Relaxed structures: CaAg6In6

In CaAg6In6, one Ag atom in 12 (site 1 of 2) was replaced by Zn or Cd. All runs used one cell of 26 atoms, in which the atoms and the lattice relaxed.

CaAg6In6 (C2/m), relaxed in r2SCAN (our DFT code):
{"group": "C2/m", "cell": {"a": 11.383, "b": 9.698, "c": 5.745, "beta": 120.15}, "sites": [["Ag", "4e", 0.25, 0.25, 0], ["Ag", "4f", 0.25, 0.25, 0.5], ["Ag", "4h", 0, 0.2322, 0.5], ["Ca", "2a", 0, 0, 0], ["In", "4g", 0, 0.3469, 0], ["In", "4i", 0.1538, 0.5, 0.6539], ["In", "4i", 0.1886, 0, 0.6894]]}

CaAg6In6 (C2/m), relaxed in PBEsol (our DFT code):
{"group": "C2/m", "cell": {"a": 11.284, "b": 9.593, "c": 5.681, "beta": 120.04}, "sites": [["Ag", "4e", 0.25, 0.25, 0], ["Ag", "4f", 0.25, 0.25, 0.5], ["Ag", "4h", 0, 0.2338, 0.5], ["Ca", "2a", 0, 0, 0], ["In", "4g", 0, 0.3465, 0], ["In", "4i", 0.1548, 0.5, 0.655], ["In", "4i", 0.1854, 0, 0.6863]]}

CaAg6In6 (C2/m), relaxed in N12 (VASP):
{"group": "C2/m", "cell": {"a": 11.334, "b": 9.686, "c": 5.706, "beta": 120.02}, "sites": [["Ag", "4e", 0.25, 0.25, 0], ["Ag", "4f", 0.25, 0.25, 0.5], ["Ag", "4h", 0, 0.2333, 0.5], ["Ca", "2a", 0, 0, 0], ["In", "4g", 0, 0.3458, 0], ["In", "4i", 0.1547, 0.5, 0.6548], ["In", "4i", 0.1862, 0, 0.6871]]}

CaAg6In6 (C2/m), relaxed in r2SCAN+rVV10 (our DFT code):
{"group": "C2/m", "cell": {"a": 11.313, "b": 9.64, "c": 5.704, "beta": 120.13}, "sites": [["Ag", "4e", 0.25, 0.25, 0], ["Ag", "4f", 0.25, 0.25, 0.5], ["Ag", "4h", 0, 0.2324, 0.5], ["Ca", "2a", 0, 0, 0], ["In", "4g", 0, 0.3467, 0], ["In", "4i", 0.154, 0.5, 0.6541], ["In", "4i", 0.1882, 0, 0.6889]]}

CaAg6In6 (C2/m), relaxed in HSE06 (our DFT code):
{"group": "C2/m", "cell": {"a": 11.448, "b": 9.755, "c": 5.77, "beta": 120.09}, "sites": [["Ag", "4e", 0.25, 0.25, 0], ["Ag", "4f", 0.25, 0.25, 0.5], ["Ag", "4h", 0, 0.2309, 0.5], ["Ca", "2a", 0, 0, 0], ["In", "4g", 0, 0.3476, 0], ["In", "4i", 0.1526, 0.5, 0.6526], ["In", "4i", 0.1911, 0, 0.6919]]}

Zn substituting for Ag (site 1 of 2) in CaAg6In6 (C2/m), 1 in 12, relaxed in r2SCAN (our DFT code):
26
Lattice="2.8911 -4.8426 -4.9066 -2.8911 -4.8426 4.9066 -8.6151 4.8426 -4.8716" pbc="T T T"
Ag -7.165 2.438 -7.239
In -5.724 -0.014 -6.394
Ag -5.739 -2.583 -4.88
Ag 0.015 -2.586 -4.898
In -2.86 -1.503 -4.919
In -8.617 -1.503 -4.842
In -5.753 -0.014 -3.366
In -5.752 -4.822 -3.069
In 0.011 -4.826 -3.055
Ag 1.447 -7.256 -2.459
Ag -7.177 2.437 -2.514
Ag -1.427 -7.255 -2.439
Ag -4.309 -2.413 -2.43
Ag -1.435 -2.412 -2.45
Ag -7.192 -2.406 -2.341
In -8.616 0.021 -1.785
In -2.873 0.016 -1.834
In -2.873 -4.848 -1.509
In -5.727 -3.383 0.018
In -0.026 -3.383 -0.001
Zn -8.63 -2.288 0.026
Ag -2.877 -2.248 0.009
Ca -5.749 -0.014 0.018
Ca -0.004 -0.014 0
In -2.88 -4.848 1.527
Ag -7.204 -2.404 2.384

Zn substituting for Ag (site 1 of 2) in CaAg6In6 (C2/m), 1 in 12, relaxed in PBEsol (our DFT code):
26
Lattice="2.8593 -4.7943 -4.8718 -2.8593 -4.7943 4.8718 -8.5132 4.7943 -4.8328" pbc="T T T"
Ag -7.08 2.413 -7.183
In -5.657 -0.014 -6.352
Ag 0.016 -2.545 -4.862
In -2.826 -1.497 -4.881
Ag -5.67 -2.546 -4.843
In -8.514 -1.497 -4.804
In -5.683 -0.014 -3.333
In -5.685 -4.771 -3.065
In 0.011 -4.779 -3.064
Ag -7.092 2.413 -2.492
Ag -1.41 -7.183 -2.421
Ag 1.432 -7.181 -2.443
Ag -4.259 -2.387 -2.409
Ag -1.417 -2.389 -2.431
Ag -7.107 -2.381 -2.322
In -2.838 0.016 -1.789
In -8.514 0.023 -1.749
In -2.838 -4.799 -1.506
In -5.658 -3.35 0.02
In -0.028 -3.35 -0.001
Zn -8.529 -2.264 0.029
Ag -2.843 -2.238 0.01
Ca -5.684 -0.015 0.019
Ca -0.002 -0.015 0
In -2.848 -4.799 1.526
Ag -7.12 -2.382 2.37

Zn substituting for Ag (site 1 of 2) in CaAg6In6 (C2/m), 1 in 12, relaxed in N12 (VASP):
26
Lattice="2.8733 -4.84 -4.8947 -2.8733 -4.84 4.8947 -8.5472 4.84 -4.851" pbc="T T T"
Ag -7.106 2.433 -7.217
In -5.681 -0.013 -6.377
Ag -5.692 -2.579 -4.862
Ag 0.018 -2.577 -4.884
In -2.837 -1.516 -4.9
In -8.547 -1.516 -4.824
Ca -8.546 4.824 -4.85
In -5.704 -0.013 -3.347
In -5.708 -4.817 -3.058
In 0.011 -4.826 -3.07
Ag 1.438 -7.251 -2.453
Ag -7.12 2.436 -2.496
Ag -1.415 -7.253 -2.432
Ag -4.275 -2.411 -2.42
Ag -1.422 -2.413 -2.441
Ag -7.137 -2.404 -2.333
In -8.55 0.023 -1.771
In -2.848 0.014 -1.803
In -2.848 -4.847 -1.511
In -5.686 -3.373 0.024
In -0.024 -3.373 -0.002
Zn -8.565 -2.261 0.033
Ag -2.855 -2.256 0.011
Ca -5.712 -0.016 0.021
In -2.862 -4.847 1.533
Ag -7.152 -2.407 2.388

Zn substituting for Ag (site 1 of 2) in CaAg6In6 (C2/m), 1 in 12, relaxed in r2SCAN+rVV10 (our DFT code):
26
Lattice="2.8713 -4.8134 -4.8735 -2.8713 -4.8134 4.8735 -8.5587 4.8134 -4.8402" pbc="T T T"
Ag -7.119 2.422 -7.193
In -5.687 -0.013 -6.354
Ag 0.014 -2.568 -4.865
In -2.841 -1.495 -4.886
Ag -5.701 -2.563 -4.849
In -8.561 -1.495 -4.811
In -5.715 -0.013 -3.343
In -5.714 -4.793 -3.052
In 0.01 -4.799 -3.037
Ag -7.129 2.422 -2.496
Ag -1.419 -7.212 -2.424
Ag 1.436 -7.213 -2.441
Ag -4.28 -2.399 -2.416
Ag -1.425 -2.398 -2.433
Ag -7.145 -2.392 -2.328
In -8.56 0.02 -1.771
In -2.854 0.015 -1.82
In -2.855 -4.818 -1.501
In -5.69 -3.361 0.017
In -0.025 -3.361 0
Zn -8.572 -2.273 0.025
Ag -2.857 -2.236 0.008
Ca -5.71 -0.013 0.017
Ca -0.005 -0.013 0
In -2.86 -4.818 1.518
Ag -7.155 -2.391 2.37

Zn substituting for Ag (site 1 of 2) in CaAg6In6 (C2/m), 1 in 12, relaxed in HSE06 (our DFT code):
26
Lattice="2.9055 -4.8738 -4.9347 -2.9055 -4.8738 4.9347 -8.6577 4.8738 -4.8993" pbc="T T T"
Ag -7.2 2.452 -7.286
In -5.756 -0.02 -6.419
Ag -5.767 -2.626 -4.908
Ag 0.015 -2.618 -4.926
In -8.659 -1.505 -4.872
In -2.875 -1.505 -4.944
In -5.778 -0.02 -3.397
In -5.78 -4.852 -3.048
In 0.01 -4.857 -3.048
Ag -1.435 -7.301 -2.453
Ag 1.453 -7.302 -2.473
Ag -1.442 -2.427 -2.464
Ag -7.212 2.452 -2.523
Ag -7.227 -2.422 -2.358
Ag -4.33 -2.428 -2.444
In -2.887 0.017 -1.869
In -8.659 0.022 -1.833
In -2.885 -4.878 -1.504
In -5.752 -3.407 0.019
In -0.029 -3.407 -0.002
Zn -8.672 -2.29 0.027
Ag -2.891 -2.245 0.009
Ca -5.78 -0.011 0.017
Ca -0.002 -0.011 0
In -2.896 -4.878 1.522
Ag -7.24 -2.421 2.404

Cd substituting for Ag (site 1 of 2) in CaAg6In6 (C2/m), 1 in 12, relaxed in r2SCAN (our DFT code):
26
Lattice="2.8977 -4.8619 -4.9411 -2.8977 -4.8619 4.9411 -8.6471 4.8619 -4.9135" pbc="T T T"
In -5.784 -0.044 -6.442
Ca -8.613 -4.853 -4.908
Ca -2.909 -4.853 -4.933
Ag -5.761 -2.678 -4.92
Ag 0.012 -2.573 -4.934
In -8.637 -1.495 -4.92
In -2.884 -1.495 -4.921
In -5.738 -0.044 -3.399
In -0.003 -4.854 -3.124
In -5.763 -4.829 -2.939
Ag -1.436 -7.285 -2.457
Ag 1.439 -7.273 -2.472
Ag -4.313 -2.411 -2.456
Ag -1.439 -2.423 -2.47
Ag 1.448 -2.448 -2.471
Ag -7.205 2.435 -2.453
Ag -4.322 2.414 -2.456
Ag -7.215 -2.427 -2.447
In -8.656 0.033 -1.961
In -2.871 0.008 -1.803
In -2.854 -4.862 -1.52
In -5.716 -3.378 0.03
In -0.057 -3.378 -0.016
Ag -2.886 -2.271 0.007
Cd -8.659 -2.217 0.021
In -2.918 -4.862 1.534

Cd substituting for Ag (site 1 of 2) in CaAg6In6 (C2/m), 1 in 12, relaxed in PBEsol (our DFT code):
26
Lattice="2.864 -4.8111 -4.9085 -2.864 -4.8111 4.9085 -8.5384 4.8111 -4.8764" pbc="T T T"
In -5.707 -0.041 -6.403
Ca -8.507 -4.805 -4.869
Ag -5.688 -2.632 -4.884
Ag 0.013 -2.534 -4.901
In -8.53 -1.488 -4.883
In -2.846 -1.488 -4.886
In -5.669 -0.041 -3.365
In -0.004 -4.804 -3.13
In -5.691 -4.776 -2.951
Ag 1.423 -7.196 -2.457
Ag -1.419 -2.399 -2.452
Ag 1.431 -2.422 -2.453
Ag -1.418 -7.21 -2.441
Ag -7.124 -2.399 -2.424
Ag -4.26 -2.385 -2.435
Ag -7.115 2.412 -2.437
Ag -4.268 2.39 -2.439
In -8.548 0.035 -1.909
In -2.833 0.007 -1.763
In -2.821 -4.812 -1.518
In -5.647 -3.345 0.032
In -0.055 -3.345 -0.016
Ag -2.851 -2.261 0.008
Cd -8.552 -2.201 0.024
Ca -5.733 0.006 0.009
In -2.88 -4.812 1.534

Cd substituting for Ag (site 1 of 2) in CaAg6In6 (C2/m), 1 in 12, relaxed in N12 (VASP):
26
Lattice="2.8781 -4.8566 -4.9335 -2.8781 -4.8566 4.9335 -8.5718 4.8566 -4.8962" pbc="T T T"
Ag -4.265 -2.424 -7.372
In -5.729 -0.039 -6.432
Ca -8.539 -4.851 -4.892
Ca -2.88 -4.851 -4.919
Ag -5.709 -2.668 -4.906
Ag 0.016 -2.568 -4.924
In -8.561 -1.507 -4.906
In -2.858 -1.507 -4.905
In -5.69 -0.039 -3.379
In -0.001 -4.85 -3.135
In -5.716 -4.823 -2.947
Ag -1.422 -7.278 -2.452
Ag 1.431 -7.267 -2.47
Ag -1.425 -2.422 -2.462
Ag 1.437 -2.442 -2.469
Ag -7.154 -2.424 -2.439
Ag -4.277 -2.41 -2.445
Ag -4.284 2.415 -2.446
In -8.58 0.034 -1.93
In -2.846 0.007 -1.78
In -2.829 -4.858 -1.521
In -5.676 -3.369 0.035
In -0.049 -3.369 -0.016
Ag -2.862 -2.275 0.009
Cd -8.587 -2.207 0.028
In -2.896 -4.858 1.54

Cd substituting for Ag (site 1 of 2) in CaAg6In6 (C2/m), 1 in 12, relaxed in r2SCAN+rVV10 (our DFT code):
26
Lattice="2.8767 -4.8316 -4.9082 -2.8767 -4.8316 4.9082 -8.5886 4.8316 -4.8833" pbc="T T T"
In -5.745 -0.043 -6.403
Ca -8.555 -4.825 -4.877
Ag -5.722 -2.657 -4.89
Ag 0.01 -2.554 -4.902
In -8.579 -1.489 -4.89
In -2.865 -1.489 -4.889
In -5.7 -0.043 -3.377
In -0.004 -4.824 -3.106
In -5.723 -4.799 -2.926
Ag 1.429 -7.227 -2.456
Ag -1.429 -2.408 -2.454
Ag 1.436 -2.431 -2.453
Ag -1.427 -7.239 -2.442
Ag -7.167 -2.413 -2.432
Ag -4.285 -2.396 -2.44
Ag -7.154 2.419 -2.439
Ag -4.292 2.4 -2.442
In -8.598 0.032 -1.945
In -2.852 0.008 -1.789
In -2.835 -4.831 -1.513
In -5.678 -3.357 0.028
In -0.055 -3.357 -0.016
Ag -2.866 -2.259 0.006
Cd -8.599 -2.203 0.019
Ca -5.766 0.007 0.006
In -2.898 -4.831 1.525

Cd substituting for Ag (site 1 of 2) in CaAg6In6 (C2/m), 1 in 12, relaxed in HSE06 (our DFT code):
26
Lattice="2.9126 -4.8894 -4.9682 -2.9126 -4.8894 4.9682 -8.69 4.8894 -4.9397" pbc="T T T"
In -5.808 -0.045 -6.466
Ca -2.915 -4.879 -4.958
Ag 0.012 -2.609 -4.961
Ca -8.664 -4.879 -4.936
Ag -5.789 -2.705 -4.947
In -8.681 -1.496 -4.947
In -2.898 -1.496 -4.946
In -5.77 -0.045 -3.428
In -0.001 -4.882 -3.106
In -5.794 -4.858 -2.937
Ag -1.442 -7.326 -2.47
Ag 1.447 -7.318 -2.486
Ag 1.455 -2.457 -2.485
Ag -7.251 -2.443 -2.46
Ag -4.336 -2.428 -2.468
Ag -1.446 -2.437 -2.484
Ag -7.24 2.447 -2.466
Ag -4.344 2.432 -2.469
In -8.698 0.031 -1.988
In -2.887 0.008 -1.848
In -2.873 -4.89 -1.514
In -5.746 -3.401 0.032
In -0.055 -3.401 -0.018
Ag -2.901 -2.263 0.007
Cd -8.702 -2.223 0.021
In -2.928 -4.89 1.528
